Hexagonal Nb6CuAs2 from first principles

Nb6CuAs2 was derived from Zr6CuP2 (P-62m) by replacing Zr by Nb, then replacing P by As.

PBEsol: plane-wave DFT (our DFT code), gave the structure
HSE06: hybrid DFT (our DFT code), relaxed for itself
MACE-MPA-0: machine-learned potential, relaxed for itself
r2SCAN: meta-GGA DFT (our DFT code), relaxed for itself

Computing times, on virtual CPUs of a shared AMD EPYC server
Method | k-points | One run
PBEsol (our DFT code) | 5×5×9 | 28 s on 1 CPU
r2SCAN (our DFT code) | 5×5×9 | 34 s on 1 CPU
MS-PBEl (VASP) | 5×5×9 | not given
HSE06 (our DFT code) | 5×5×9 | 63 s on 6 CPUs
MACE-MPA-0 | n/a | under 1 s on 1 CPU
PBEsol+DMFT (w2dynamics) | 12×6×6 | not given
One run is the wall time to compute the 9-atom cell from scratch, at fixed geometry with those k-points, plus any analysis of its bands, orbitals and charges, which differs between methods. DMFT's k-points and times are for primitive cells, which can have fewer atoms, and one run covers its bands and all the iterations of its loop.

A machine-learned potential finds that this structure, once disturbed, distorts and gains at least 5 meV per atom. HSE06 tends to make a metal's bands too wide and its moments too large, so a GGA is often nearer to measurement. The density of states is a broadened average over interpolated bands, and can be 20% or more from the value at the Fermi level itself.

Method | Formation energy (eV/atom) | Volume per atom (Å³) | Density of states within 0.4 eV of E_F (states/eV per atom)
PBEsol | −0.302 | 16.38 | 0.81
HSE06 | −0.361 | 16.56 | 0.62
MACE-MPA-0 | −0.287 | 16.51 | n/a
r2SCAN | −0.332 | 16.77 | 0.78

It has no band gap in PBEsol, and the states at the Fermi level are mainly Nb d. It has none in HSE06 either. Dynamical mean-field theory (PBEsol+DMFT in w2dynamics; U = 9.4 eV and J = 0.98 eV on Cu d; U = 3 eV and J = 0.48 eV on Nb d; a static U of 2 eV on As p) describes the paramagnet at 600 K. Such results depend on U and J, and some true Mott insulators stay metals. The paramagnet is a Fermi liquid. It has a mass enhancement of 1.1 and no large unscreened d moment.

At 0 K, PBEsol finds it unstable against strain.

The crystal is hexagonal (P-62m). Its primitive cell in extended XYZ format, in Å:
9
Lattice="6.9504 0 0 -3.4752 6.0192 0 0 0 3.5241" pbc="T T T"
As 0 4.013 1.762
As 3.475 2.006 1.762
Cu 0 0 0
Nb 2.866 0 0
Nb 2.042 3.537 0
Nb -1.433 2.482 0
Nb 5.203 0 1.762
Nb 0.874 1.513 1.762
Nb -2.602 4.506 1.762